Relaxed structures: MgCdZnS3

Films of MgCdZnS3 with (10-10) faces were cut to different thicknesses. Each has the bulk's composition, and bare surfaces. Indices refer to the conventional cell of the ordered crystal (P63mc). The in-plane lattice was held at the bulk's, and all atoms relaxed.

The (10-10) surface of MgCdZnS3 (P63mc), 3.4 Å film, relaxed in HSE06:
12
Lattice="4.0003 0 0 0 19.6263 0 0 0 15.2889" pbc="T T F"
S 0 4.268 5.828
S 0 11.113 6.407
Mg 0 6.303 6.963
Cd 2 9.735 6.976
Zn 0 2.853 7.361
S 2 7.432 7.64
S 2 17.245 7.649
Zn 0 12.666 7.928
Mg 0 16.117 8.326
Cd 2 19.548 8.313
S 0 1.3 8.882
S 0 14.082 9.461

The (10-10) surface of MgCdZnS3 (P63mc), 3.4 Å film, relaxed in PBEsol:
12
Lattice="3.9645 0 0 0 19.4737 0 0 0 15.2889" pbc="T T F"
S 0 4.216 5.913
S 0 11.014 6.331
Cd 1.982 9.667 6.976
Mg 0 6.257 7.056
Zn 0 2.817 7.447
S 1.982 17.148 7.541
S 1.982 7.411 7.748
Zn 0 12.554 7.842
Mg 0 15.994 8.233
Cd 1.982 19.404 8.313
S 0 1.277 8.958
S 0 13.953 9.376

The (10-10) surface of MgCdZnS3 (P63mc), 3.4 Å film, relaxed in r2SCAN:
12
Lattice="3.9864 0 0 0 19.6034 0 0 0 15.2889" pbc="T T F"
S 0 4.248 5.894
S 0 11.102 6.358
Mg 0 6.292 7.023
Cd 1.993 9.733 6.984
Zn 0 2.845 7.422
S 1.993 17.24 7.603
S 1.993 7.438 7.686
Zn 0 12.646 7.867
Mg 0 16.093 8.265
Cd 1.993 19.534 8.305
S 0 1.3 8.931
S 0 14.05 9.395

The (10-10) surface of MgCdZnS3 (P63mc), 6.9 Å film, relaxed in HSE06:
24
Lattice="4.0003 0 0 0 19.6263 0 0 0 18.7224" pbc="T T F"
S 0 10.958 6.12
S 0 4.008 6.177
Mg 0 6.193 6.81
Cd 2 9.876 7.258
S 2 17.164 7.532
S 2 7.395 7.589
Zn 0 12.551 7.567
Cd 2 19.482 8.156
Zn 0 3.419 8.27
Mg 0 16.491 8.685
S 0 1.106 8.996
S 0 14.021 9.134
S 2 4.208 9.588
S 2 10.919 9.727
Mg 2 6.677 10.037
Zn 2 13.232 10.452
Cd 0 9.669 10.566
S 0 17.208 11.133
Zn 2 2.738 11.156
S 0 7.35 11.191
Cd 0 0.063 11.464
Mg 2 16.006 11.912
S 2 13.822 12.546
S 2 1.145 12.602

The (10-10) surface of MgCdZnS3 (P63mc), 6.9 Å film, relaxed in PBEsol:
24
Lattice="3.9645 0 0 0 19.4737 0 0 0 18.7224" pbc="T T F"
S 0 10.883 6.145
S 0 3.957 6.167
Mg 0 6.14 6.834
Cd 1.982 9.825 7.299
S 1.982 17.032 7.493
S 1.982 7.359 7.618
Zn 0 12.412 7.645
Cd 1.982 19.306 8.214
Zn 0 3.409 8.259
Mg 0 16.364 8.678
S 0 1.124 8.989
S 0 13.9 9.185
S 1.982 4.163 9.537
S 1.982 10.861 9.733
Mg 1.982 6.627 10.044
Cd 0 9.569 10.508
Zn 1.982 13.146 10.464
Zn 1.982 2.675 11.077
S 0 17.096 11.105
S 0 7.295 11.23
Cd 0 0.088 11.423
Mg 1.982 15.877 11.888
S 1.982 1.146 12.578
S 1.982 13.694 12.555

The (10-10) surface of MgCdZnS3 (P63mc), 6.9 Å film, relaxed in r2SCAN:
24
Lattice="3.9864 0 0 0 19.6034 0 0 0 18.7224" pbc="T T F"
S 0 10.953 6.131
S 0 3.997 6.191
Mg 0 6.186 6.822
Cd 1.993 9.879 7.297
S 1.993 17.136 7.513
S 1.993 7.391 7.607
Zn 0 12.526 7.583
Cd 1.993 19.45 8.154
Zn 0 3.424 8.277
Mg 0 16.462 8.674
S 0 1.121 8.974
S 0 13.996 9.137
S 1.993 4.194 9.585
S 1.993 10.923 9.748
Mg 1.993 6.66 10.048
Zn 1.993 13.225 10.446
Cd 0 9.649 10.569
Zn 1.993 2.724 11.14
S 0 17.193 11.116
S 0 7.334 11.209
Cd 0 0.077 11.426
Mg 1.993 15.988 11.9
S 1.993 13.799 12.532
S 1.993 1.151 12.592

The (10-10) surface of MgCdZnS3 (P63mc), 10.3 Å film, relaxed in HSE06:
36
Lattice="4.0003 0 0 0 19.6263 0 0 0 22.1558" pbc="T T F"
S 0 10.935 6.13
S 0 3.875 6.281
Mg 0 6.085 6.737
Cd 2 9.802 7.21
S 2 7.329 7.477
S 2 17.084 7.52
Zn 0 12.41 7.698
Cd 2 19.446 8.017
Zn 0 3.43 8.432
Mg 0 16.515 8.716
S 0 1.035 8.851
S 0 14.014 9.168
S 2 4.134 9.705
S 2 10.926 9.664
Mg 2 6.582 9.863
Zn 2 13.227 10.305
Cd 0 9.946 10.936
S 0 7.41 11.022
S 0 17.223 11.134
Cd 0 0.133 11.22
Zn 2 3.414 11.851
Mg 2 16.395 12.293
S 2 1.112 12.492
S 2 13.947 12.451
S 0 4.201 12.988
S 0 10.848 13.305
Mg 0 6.702 13.44
Zn 0 13.243 13.724
Cd 2 9.633 14.138
Zn 0 2.597 14.458
S 2 7.271 14.636
S 2 17.142 14.679
Cd 2 19.615 14.946
Mg 0 15.898 15.419
S 0 13.689 15.875
S 0 1.121 16.026

The (10-10) surface of MgCdZnS3 (P63mc), 10.3 Å film, relaxed in PBEsol:
36
Lattice="3.9645 0 0 0 19.4737 0 0 0 22.1558" pbc="T T F"
S 0 3.749 6.246
S 0 10.913 6.208
Mg 0 5.967 6.707
Cd 1.982 9.683 7.083
S 1.982 7.248 7.42
S 1.982 16.97 7.54
Zn 0 12.086 8.043
Cd 1.982 19.283 8.148
Zn 0 3.412 8.403
Mg 0 16.384 8.753
S 0 1.073 8.919
S 0 13.916 9.277
S 1.982 4.118 9.612
S 1.982 10.934 9.607
Mg 1.982 6.562 9.809
Zn 1.982 13.226 10.389
Cd 0 9.905 10.898
S 0 7.397 10.983
S 0 17.134 11.173
Cd 0 0.168 11.257
Zn 1.982 3.489 11.767
Mg 1.982 16.299 12.347
S 1.982 1.198 12.548
S 1.982 13.855 12.544
S 0 4.179 12.879
S 0 10.81 13.237
Mg 0 6.647 13.402
Zn 0 13.149 13.753
Cd 1.982 9.546 14.008
Zn 0 2.349 14.113
S 1.982 7.233 14.616
S 1.982 16.985 14.736
Cd 1.982 19.42 15.073
Mg 0 15.704 15.449
S 0 1.176 15.947
S 0 13.486 15.91

The (10-10) surface of MgCdZnS3 (P63mc), 10.3 Å film, relaxed in r2SCAN:
36
Lattice="3.9864 0 0 0 19.6034 0 0 0 22.1558" pbc="T T F"
S 0 10.964 6.162
S 0 3.802 6.268
Mg 0 6.021 6.697
Cd 1.993 9.743 7.091
S 1.993 7.284 7.42
S 1.993 17.086 7.559
Zn 0 12.228 7.927
Cd 1.993 19.436 8.086
Zn 0 3.436 8.423
Mg 0 16.489 8.747
S 0 1.077 8.91
S 0 14.005 9.217
S 1.993 10.986 9.596
S 1.993 4.149 9.661
Mg 1.993 6.595 9.82
Zn 1.993 13.288 10.343
Cd 0 9.961 10.894
S 0 7.43 10.981
S 0 17.232 11.175
Cd 0 0.159 11.262
Zn 1.993 3.487 11.812
Mg 1.993 16.396 12.336
S 1.993 13.951 12.494
S 1.993 1.184 12.56
S 0 4.204 12.939
S 0 10.878 13.246
Mg 0 6.688 13.409
Zn 0 13.237 13.732
Cd 1.993 9.635 14.069
Zn 0 2.426 14.229
S 1.993 7.284 14.597
S 1.993 17.086 14.735
Cd 1.993 19.544 15.065
Mg 0 15.823 15.459
S 0 13.604 15.888
S 0 1.163 15.994
